Relaxed structures: MnFeNi2

The amount of Cu in MnFeNi2 was varied, by putting it in place of one Ni atom in cells of 32, 16 and 8 atoms. In each cell the atoms and the lattice relaxed.

MnFeNi2 (P4/mmm), spin-polarized, relaxed in PBEsol (Quantum ESPRESSO) (doubtful):
{"group": "P4/mmm", "cell": {"a": 2.445, "c": 7.121}, "sites": [["Fe", "1a", 0, 0, 0], ["Mn", "1b", 0, 0, 0.5], ["Ni", "2h", 0.5, 0.5, 0.2525]]}

MnFeNi2 (P4/mmm), spin-polarized, relaxed in r2SCAN (VASP):
{"group": "P4/mmm", "cell": {"a": 2.68, "c": 6.58}, "sites": [["Fe", "1a", 0, 0, 0], ["Mn", "1b", 0, 0, 0.5], ["Ni", "2h", 0.5, 0.5, 0.2446]]}

MnFeNi2 (P4/mmm), spin-polarized, relaxed in LDA (CP2K) (doubtful):
{"group": "P4/mmm", "cell": {"a": 2.421, "c": 7.067}, "sites": [["Fe", "1a", 0, 0, 0], ["Mn", "1b", 0, 0, 0.5], ["Ni", "2h", 0.5, 0.5, 0.2523]]}

Cu substituting for Ni in MnFeNi2 (P4/mmm), 6.25% Cu, spin-polarized, relaxed in PBE (VASP):
{"group": "I4mm", "cell": {"a": 7.402, "c": 13.858}, "sites": [["Cu", "2a", 0, 0, 0.1228], ["Fe", "8d", 0, 0.2489, 0.4999], ["Fe", "8d", 0, 0.2525, 0.999], ["Mn", "8d", 0, 0.2495, 0.7501], ["Mn", "8d", 0, 0.2517, 0.2512], ["Ni", "2a", 0, 0, 0.376], ["Ni", "2a", 0, 0, 0.623], ["Ni", "2a", 0, 0, 0.878], ["Ni", "4b", 0, 0.5, 0.1228], ["Ni", "4b", 0, 0.5, 0.3772], ["Ni", "8c", 0.2495, 0.2495, 0.1228], ["Ni", "8c", 0.2499, 0.2499, 0.8772]]}

Cu substituting for Ni in MnFeNi2 (P4/mmm), 12.5% Cu, spin-polarized, relaxed in PBE (VASP):
{"group": "I4mm", "cell": {"a": 5.241, "c": 13.893}, "sites": [["Cu", "2a", 0, 0, 0.3726], ["Fe", "8c", 0.2473, 0.2473, 0.7489], ["Mn", "8c", 0.2482, 0.2482, 0.0012], ["Ni", "2a", 0, 0, 0.129], ["Ni", "2a", 0, 0, 0.625], ["Ni", "2a", 0, 0, 0.8728], ["Ni", "4b", 0, 0.5, 0.1273], ["Ni", "4b", 0, 0.5, 0.3727]]}

Cu substituting for Ni in MnFeNi2 (P4/mmm), 25% Cu, spin-polarized, relaxed in PBE (VASP):
8
Lattice="0 3.6719 0 -3.6719 0 0 1.836 1.836 7.0941" pbc="T T T"
Ni 0 1.836 1.746
Cu -1.836 3.672 1.744
Mn -1.836 1.836 3.584
Mn 0 3.672 3.584
Ni -1.836 3.672 5.334
Ni 0 1.836 5.356
Fe -1.836 1.836 7.061
Fe 0 3.672 7.061

Cu substituting for Ni in MnFeNi2 (P4/mmm), 25% Cu, spin-polarized, relaxed in PBEsol (Quantum ESPRESSO):
8
Lattice="0 3.4734 0 -3.4734 0 0 1.7367 1.7367 7.2166" pbc="T T T"
Ni 0 1.737 1.813
Cu -1.737 3.473 1.798
Mn -1.737 1.737 3.64
Mn 0 3.473 3.64
Ni 0 1.737 5.407
Ni -1.737 3.473 5.408
Fe -1.737 1.737 7.189
Fe 0 3.473 7.189

Cu substituting for Ni in MnFeNi2 (P4/mmm), 25% Cu, spin-polarized, relaxed in r2SCAN (VASP):
8
Lattice="0 3.6969 0 -3.6969 0 0 1.8484 1.8484 6.9633" pbc="T T T"
Ni 0 1.848 1.671
Cu -1.848 3.697 1.712
Mn -1.848 1.848 3.526
Mn 0 3.697 3.526
Ni 0 1.848 5.27
Ni -1.848 3.697 5.257
Fe -1.848 1.848 6.928
Fe 0 3.697 6.928
